Relaxed structures: ZrTiGe

The crystal structure of ZrTiGe was changed from P-62m to P4/nmm or I4/mmm. The composition was held, and the atoms and the lattice relaxed within each structure's symmetry.

ZrTiGe (P-62m), relaxed in vdW-DF2 (VASP):
{"group": "P-62m", "cell": {"a": 7.235, "c": 3.825}, "sites": [["Ge", "1a", 0, 0, 0], ["Ge", "2d", "1/3", "2/3", 0.5], ["Ti", "3g", 0, 0.2492, 0.5], ["Zr", "3f", 0, 0.5948, 0]]}

ZrTiGe (P-62m), relaxed in LDA (GPAW):
{"group": "P-62m", "cell": {"a": 6.981, "c": 3.662}, "sites": [["Ge", "1a", 0, 0, 0], ["Ge", "2d", "1/3", "2/3", 0.5], ["Ti", "3g", 0, 0.2508, 0.5], ["Zr", "3f", 0, 0.5941, 0]]}

ZrTiGe (P-62m), relaxed in TPSS (VASP):
{"group": "P-62m", "cell": {"a": 7.068, "c": 3.696}, "sites": [["Ge", "1a", 0, 0, 0], ["Ge", "2d", "1/3", "2/3", 0.5], ["Ti", "3g", 0, 0.2503, 0.5], ["Zr", "3f", 0, 0.5946, 0]]}

ZrTiGe (P-62m), relaxed in optB88-vdW (SIESTA):
{"group": "P-62m", "cell": {"a": 7.119, "c": 3.754}, "sites": [["Ge", "1a", 0, 0, 0], ["Ge", "2d", "1/3", "2/3", 0.5], ["Ti", "3g", 0, 0.25, 0.5], ["Zr", "3f", 0, 0.5946, 0]]}

ZrTiGe (I4/mmm), relaxed in vdW-DF2 (VASP):
{"group": "I4/mmm", "cell": {"a": 3.889, "c": 15.259}, "sites": [["Ge", "4e", 0, 0, 0.3686], ["Ti", "4c", 0, 0.5, 0], ["Zr", "4e", 0, 0, 0.1786]]}

ZrTiGe (I4/mmm), relaxed in LDA (GPAW):
{"group": "I4/mmm", "cell": {"a": 3.728, "c": 14.736}, "sites": [["Ge", "4e", 0, 0, 0.3689], ["Ti", "4c", 0, 0.5, 0], ["Zr", "4e", 0, 0, 0.1794]]}

ZrTiGe (I4/mmm), relaxed in TPSS (VASP):
{"group": "I4/mmm", "cell": {"a": 3.779, "c": 14.877}, "sites": [["Ge", "4e", 0, 0, 0.3694], ["Ti", "4c", 0, 0.5, 0], ["Zr", "4e", 0, 0, 0.1791]]}

ZrTiGe (I4/mmm), relaxed in optB88-vdW (SIESTA):
{"group": "I4/mmm", "cell": {"a": 3.817, "c": 15.006}, "sites": [["Ge", "4e", 0, 0, 0.3686], ["Ti", "4c", 0, 0.5, 0], ["Zr", "4e", 0, 0, 0.1789]]}
